CoNiCu2 (P2/c)

This crystal was modelled from CoCu (P-3m1; itself made from Co by substitution) by making a 2 + 2 superlattice of Co and Ni (11-20) planes.

Method
The geometry is from PBE (VASP, 500 eV cutoff) under symmetry constraints. Values from the machine-learned potential MACE-MPA-0 follow a separate relaxation.

Computing times, on virtual CPUs of a shared server
Method | k-points | One run
PBE (VASP) | 7×6×4 | 4.5 min on 16 CPUs
MACE-MPA-0 | n/a | under 1 s on 1 CPU
One run is the wall time to compute the 16-atom cell from scratch, at fixed geometry with those k-points, plus any analysis of its bands, orbitals and charges, which differs between methods.

Bulk CoNiCu2 (2 + 2 superlattice) was computed with parallel spins. At its relaxed geometry under PBE, one antiparallel start ends about 110 meV per magnetic atom higher, and no other order was tried.

Properties
Property | Method and value
Formation energy (eV/atom) | PBE gives 0.048, MACE-MPA-0 gives 0.043
Spin moment per atom (μB) | PBE gives 0.52
Volume per atom (Å³) | PBE gives 11.43, MACE-MPA-0 gives 11.42
Bulk modulus (GPa) | MACE-MPA-0 gives 161

It has no band gap in PBE, and the states at the Fermi level are mainly Co d and Ni d.

Stability
At 0 K, MACE-MPA-0 finds no imaginary vibration in a supercell of 64 atoms. In PBE it is unstable against its elements.

Structure
The crystal is monoclinic (P2/c). Its primitive cell in extended XYZ format, in Å:
16
Lattice="-0.0021 4.3637 0 0 0 5.0383 8.3182 -0.004 0" pbc="T T T"
Ni 5.164 2.893 0.007
Ni 5.165 0.711 1.253
Ni 3.152 1.467 0.007
Ni 3.151 3.649 1.253
Co 5.109 2.908 2.525
Co 5.11 0.726 3.773
Co 3.207 1.451 2.525
Co 3.206 3.633 3.773
Cu 1.065 2.911 5.037
Cu 1.073 2.91 2.519
Cu 1.066 0.729 1.261
Cu 1.074 0.728 3.779
Cu 7.251 1.449 5.037
Cu 7.243 1.45 2.519
Cu 7.25 3.631 1.261
Cu 7.242 3.631 3.779